Relaxed structures: Nb2PdSi2

A uniaxial stress strained Nb2PdSi2 along [100]. Positive strain is tensile. Indices refer to the conventional cell of the ordered crystal (Immm). The atoms and the rest of the lattice relaxed, so that the only stress is the imposed one.

Nb2PdSi2 (Immm), relaxed in WC (Quantum ESPRESSO):
{"group": "Immm", "cell": {"a": 3.761, "b": 5.225, "c": 7.684}, "sites": [["Nb", "4i", 0, 0, 0.3015], ["Pd", "2b", 0, 0.5, 0.5], ["Si", "4g", 0, 0.2772, 0]]}

Nb2PdSi2 (Immm), relaxed in r2SCAN+rVV10 (our DFT code):
{"group": "Immm", "cell": {"a": 3.762, "b": 5.212, "c": 7.707}, "sites": [["Nb", "4i", 0, 0, 0.3015], ["Pd", "2b", 0, 0.5, 0.5], ["Si", "4g", 0, 0.2766, 0]]}

Nb2PdSi2 (Immm), relaxed in r2SCAN-L (VASP):
{"group": "Immm", "cell": {"a": 3.785, "b": 5.246, "c": 7.706}, "sites": [["Nb", "4i", 0, 0, 0.3014], ["Pd", "2b", 0, 0.5, 0.5], ["Si", "4g", 0, 0.2783, 0]]}

Nb2PdSi2 (Immm), relaxed in HSE12s (our DFT code):
{"group": "Immm", "cell": {"a": 3.749, "b": 5.199, "c": 7.693}, "sites": [["Nb", "4i", 0, 0, 0.302], ["Pd", "2b", 0, 0.5, 0.5], ["Si", "4g", 0, 0.276, 0]]}

Nb2PdSi2 (Immm), relaxed in LDA (SIESTA):
{"group": "Immm", "cell": {"a": 3.735, "b": 5.192, "c": 7.613}, "sites": [["Nb", "4i", 0, 0, 0.3008], ["Pd", "2b", 0, 0.5, 0.5], ["Si", "4g", 0, 0.2779, 0]]}

Nb2PdSi2 (Immm), -1.5% uniaxial strain along [100], relaxed in r2SCAN (our DFT code):
{"group": "Immm", "cell": {"a": 3.713, "b": 5.256, "c": 7.755}, "sites": [["Nb", "4i", 0, 0, 0.3012], ["Pd", "2b", 0, 0.5, 0.5], ["Si", "4g", 0, 0.2787, 0]]}

Nb2PdSi2 (Immm), -1.5% uniaxial strain along [100], relaxed in PBEsol (our DFT code):
{"group": "Immm", "cell": {"a": 3.697, "b": 5.239, "c": 7.703}, "sites": [["Nb", "4i", 0, 0, 0.3009], ["Pd", "2b", 0, 0.5, 0.5], ["Si", "4g", 0, 0.2787, 0]]}

Nb2PdSi2 (Immm), -1.5% uniaxial strain along [100], relaxed in r2SCAN+rVV10 (our DFT code):
{"group": "Immm", "cell": {"a": 3.706, "b": 5.244, "c": 7.737}, "sites": [["Nb", "4i", 0, 0, 0.301], ["Pd", "2b", 0, 0.5, 0.5], ["Si", "4g", 0, 0.2787, 0]]}

Nb2PdSi2 (Immm), -1.5% uniaxial strain along [100], relaxed in r2SCAN-L (VASP):
{"group": "Immm", "cell": {"a": 3.728, "b": 5.279, "c": 7.738}, "sites": [["Nb", "4i", 0, 0, 0.301], ["Pd", "2b", 0, 0.5, 0.5], ["Si", "4g", 0, 0.2803, 0]]}

Nb2PdSi2 (Immm), -1.5% uniaxial strain along [100], relaxed in HSE12s (our DFT code):
{"group": "Immm", "cell": {"a": 3.692, "b": 5.229, "c": 7.723}, "sites": [["Nb", "4i", 0, 0, 0.3014], ["Pd", "2b", 0, 0.5, 0.5], ["Si", "4g", 0, 0.278, 0]]}

Nb2PdSi2 (Immm), -1.5% uniaxial strain along [100], relaxed in HSE06 (our DFT code):
{"group": "Immm", "cell": {"a": 3.7, "b": 5.239, "c": 7.731}, "sites": [["Nb", "4i", 0, 0, 0.3013], ["Pd", "2b", 0, 0.5, 0.5], ["Si", "4g", 0, 0.2781, 0]]}

Nb2PdSi2 (Immm), -0.75% uniaxial strain along [100], relaxed in r2SCAN (our DFT code):
{"group": "Immm", "cell": {"a": 3.741, "b": 5.239, "c": 7.739}, "sites": [["Nb", "4i", 0, 0, 0.3014], ["Pd", "2b", 0, 0.5, 0.5], ["Si", "4g", 0, 0.2776, 0]]}

Nb2PdSi2 (Immm), -0.75% uniaxial strain along [100], relaxed in PBEsol (our DFT code):
{"group": "Immm", "cell": {"a": 3.726, "b": 5.223, "c": 7.688}, "sites": [["Nb", "4i", 0, 0, 0.3012], ["Pd", "2b", 0, 0.5, 0.5], ["Si", "4g", 0, 0.2777, 0]]}

Nb2PdSi2 (Immm), -0.75% uniaxial strain along [100], relaxed in r2SCAN+rVV10 (our DFT code):
{"group": "Immm", "cell": {"a": 3.734, "b": 5.228, "c": 7.722}, "sites": [["Nb", "4i", 0, 0, 0.3013], ["Pd", "2b", 0, 0.5, 0.5], ["Si", "4g", 0, 0.2776, 0]]}

Nb2PdSi2 (Immm), -0.75% uniaxial strain along [100], relaxed in r2SCAN-L (VASP):
{"group": "Immm", "cell": {"a": 3.757, "b": 5.262, "c": 7.722}, "sites": [["Nb", "4i", 0, 0, 0.3012], ["Pd", "2b", 0, 0.5, 0.5], ["Si", "4g", 0, 0.2793, 0]]}

Nb2PdSi2 (Immm), -0.75% uniaxial strain along [100], relaxed in HSE12s (our DFT code):
{"group": "Immm", "cell": {"a": 3.721, "b": 5.214, "c": 7.708}, "sites": [["Nb", "4i", 0, 0, 0.3017], ["Pd", "2b", 0, 0.5, 0.5], ["Si", "4g", 0, 0.277, 0]]}

Nb2PdSi2 (Immm), -0.75% uniaxial strain along [100], relaxed in HSE06 (our DFT code):
{"group": "Immm", "cell": {"a": 3.728, "b": 5.223, "c": 7.716}, "sites": [["Nb", "4i", 0, 0, 0.3015], ["Pd", "2b", 0, 0.5, 0.5], ["Si", "4g", 0, 0.2771, 0]]}

Nb2PdSi2 (Immm), +0.75% uniaxial strain along [100], relaxed in r2SCAN (our DFT code):
{"group": "Immm", "cell": {"a": 3.798, "b": 5.209, "c": 7.709}, "sites": [["Nb", "4i", 0, 0, 0.302], ["Pd", "2b", 0, 0.5, 0.5], ["Si", "4g", 0, 0.2756, 0]]}

Nb2PdSi2 (Immm), +0.75% uniaxial strain along [100], relaxed in PBEsol (our DFT code):
{"group": "Immm", "cell": {"a": 3.782, "b": 5.192, "c": 7.658}, "sites": [["Nb", "4i", 0, 0, 0.3018], ["Pd", "2b", 0, 0.5, 0.5], ["Si", "4g", 0, 0.2757, 0]]}

Nb2PdSi2 (Immm), +0.75% uniaxial strain along [100], relaxed in r2SCAN+rVV10 (our DFT code):
{"group": "Immm", "cell": {"a": 3.79, "b": 5.198, "c": 7.692}, "sites": [["Nb", "4i", 0, 0, 0.3018], ["Pd", "2b", 0, 0.5, 0.5], ["Si", "4g", 0, 0.2757, 0]]}

Nb2PdSi2 (Immm), +0.75% uniaxial strain along [100], relaxed in r2SCAN-L (VASP):
{"group": "Immm", "cell": {"a": 3.813, "b": 5.231, "c": 7.691}, "sites": [["Nb", "4i", 0, 0, 0.3017], ["Pd", "2b", 0, 0.5, 0.5], ["Si", "4g", 0, 0.2774, 0]]}

Nb2PdSi2 (Immm), +0.75% uniaxial strain along [100], relaxed in HSE12s (our DFT code):
{"group": "Immm", "cell": {"a": 3.777, "b": 5.185, "c": 7.678}, "sites": [["Nb", "4i", 0, 0, 0.3023], ["Pd", "2b", 0, 0.5, 0.5], ["Si", "4g", 0, 0.275, 0]]}

Nb2PdSi2 (Immm), +0.75% uniaxial strain along [100], relaxed in HSE06 (our DFT code):
{"group": "Immm", "cell": {"a": 3.784, "b": 5.194, "c": 7.686}, "sites": [["Nb", "4i", 0, 0, 0.3022], ["Pd", "2b", 0, 0.5, 0.5], ["Si", "4g", 0, 0.2751, 0]]}

Nb2PdSi2 (Immm), +1.5% uniaxial strain along [100], relaxed in r2SCAN (our DFT code):
{"group": "Immm", "cell": {"a": 3.826, "b": 5.195, "c": 7.694}, "sites": [["Nb", "4i", 0, 0, 0.3023], ["Pd", "2b", 0, 0.5, 0.5], ["Si", "4g", 0, 0.2747, 0]]}

Nb2PdSi2 (Immm), +1.5% uniaxial strain along [100], relaxed in PBEsol (our DFT code):
{"group": "Immm", "cell": {"a": 3.81, "b": 5.178, "c": 7.643}, "sites": [["Nb", "4i", 0, 0, 0.3021], ["Pd", "2b", 0, 0.5, 0.5], ["Si", "4g", 0, 0.2748, 0]]}

Nb2PdSi2 (Immm), +1.5% uniaxial strain along [100], relaxed in WC (Quantum ESPRESSO):
{"group": "Immm", "cell": {"a": 3.818, "b": 5.196, "c": 7.654}, "sites": [["Nb", "4i", 0, 0, 0.3021], ["Pd", "2b", 0, 0.5, 0.5], ["Si", "4g", 0, 0.2753, 0]]}

Nb2PdSi2 (Immm), +1.5% uniaxial strain along [100], relaxed in r2SCAN+rVV10 (our DFT code):
{"group": "Immm", "cell": {"a": 3.819, "b": 5.184, "c": 7.677}, "sites": [["Nb", "4i", 0, 0, 0.3021], ["Pd", "2b", 0, 0.5, 0.5], ["Si", "4g", 0, 0.2747, 0]]}

Nb2PdSi2 (Immm), +1.5% uniaxial strain along [100], relaxed in r2SCAN-L (VASP):
{"group": "Immm", "cell": {"a": 3.842, "b": 5.217, "c": 7.675}, "sites": [["Nb", "4i", 0, 0, 0.3021], ["Pd", "2b", 0, 0.5, 0.5], ["Si", "4g", 0, 0.2764, 0]]}

Nb2PdSi2 (Immm), +1.5% uniaxial strain along [100], relaxed in HSE12s (our DFT code):
{"group": "Immm", "cell": {"a": 3.805, "b": 5.172, "c": 7.663}, "sites": [["Nb", "4i", 0, 0, 0.3027], ["Pd", "2b", 0, 0.5, 0.5], ["Si", "4g", 0, 0.274, 0]]}

Nb2PdSi2 (Immm), +1.5% uniaxial strain along [100], relaxed in HSE06 (our DFT code):
{"group": "Immm", "cell": {"a": 3.812, "b": 5.181, "c": 7.671}, "sites": [["Nb", "4i", 0, 0, 0.3025], ["Pd", "2b", 0, 0.5, 0.5], ["Si", "4g", 0, 0.2741, 0]]}

Nb2PdSi2 (Immm), +1.5% uniaxial strain along [100], relaxed in LDA (SIESTA):
{"group": "Immm", "cell": {"a": 3.791, "b": 5.162, "c": 7.583}, "sites": [["Nb", "4i", 0, 0, 0.3014], ["Pd", "2b", 0, 0.5, 0.5], ["Si", "4g", 0, 0.2761, 0]]}

Nb2PdSi2 (Immm), +1.5% uniaxial strain along [100], other dimensions held, relaxed in r2SCAN (our DFT code):
{"group": "Immm", "cell": {"a": 3.826, "b": 5.224, "c": 7.724}, "sites": [["Nb", "4i", 0, 0, 0.3024], ["Pd", "2b", 0, 0.5, 0.5], ["Si", "4g", 0, 0.275, 0]]}

Nb2PdSi2 (Immm), +1.5% uniaxial strain along [100], other dimensions held, relaxed in PBEsol (our DFT code):
{"group": "Immm", "cell": {"a": 3.81, "b": 5.207, "c": 7.673}, "sites": [["Nb", "4i", 0, 0, 0.3021], ["Pd", "2b", 0, 0.5, 0.5], ["Si", "4g", 0, 0.2752, 0]]}

Nb2PdSi2 (Immm), +1.5% uniaxial strain along [100], other dimensions held, relaxed in r2SCAN+rVV10 (our DFT code):
{"group": "Immm", "cell": {"a": 3.819, "b": 5.212, "c": 7.707}, "sites": [["Nb", "4i", 0, 0, 0.3022], ["Pd", "2b", 0, 0.5, 0.5], ["Si", "4g", 0, 0.275, 0]]}

Nb2PdSi2 (Immm), +1.5% uniaxial strain along [100], other dimensions held, relaxed in r2SCAN-L (VASP):
{"group": "Immm", "cell": {"a": 3.842, "b": 5.246, "c": 7.706}, "sites": [["Nb", "4i", 0, 0, 0.3021], ["Pd", "2b", 0, 0.5, 0.5], ["Si", "4g", 0, 0.2768, 0]]}

Nb2PdSi2 (Immm), +1.5% uniaxial strain along [100], other dimensions held, relaxed in HSE12s (our DFT code):
{"group": "Immm", "cell": {"a": 3.805, "b": 5.199, "c": 7.694}, "sites": [["Nb", "4i", 0, 0, 0.3027], ["Pd", "2b", 0, 0.5, 0.5], ["Si", "4g", 0, 0.2743, 0]]}

Nb2PdSi2 (Immm), +1.5% uniaxial strain along [100], other dimensions held, relaxed in HSE06 (our DFT code):
{"group": "Immm", "cell": {"a": 3.812, "b": 5.208, "c": 7.702}, "sites": [["Nb", "4i", 0, 0, 0.3025], ["Pd", "2b", 0, 0.5, 0.5], ["Si", "4g", 0, 0.2745, 0]]}
